Relaxed structures: SiGe

In SiGe, every Ge atom was replaced by C or Sn. Each began in the structure of SiGe, and the atoms and the lattice relaxed within its symmetry.

SiC (C2/c), relaxed in PBE (VASP):
{"group": "C2/c", "cell": {"a": 6.433, "b": 6.463, "c": 5.27, "beta": 126.78}, "sites": [["C", "8f", 0.0347, 0.0941, 0.1237], ["Si", "8f", 0.0968, 0.3436, 0.6273]]}

SiSn (C2/c), relaxed in PBE (VASP):
{"group": "C2/c", "cell": {"a": 8.58, "b": 8.574, "c": 7.291, "beta": 125.1}, "sites": [["Si", "8f", 0.0475, 0.3922, 0.6251], ["Sn", "8f", 0.0798, 0.1401, 0.1251]]}
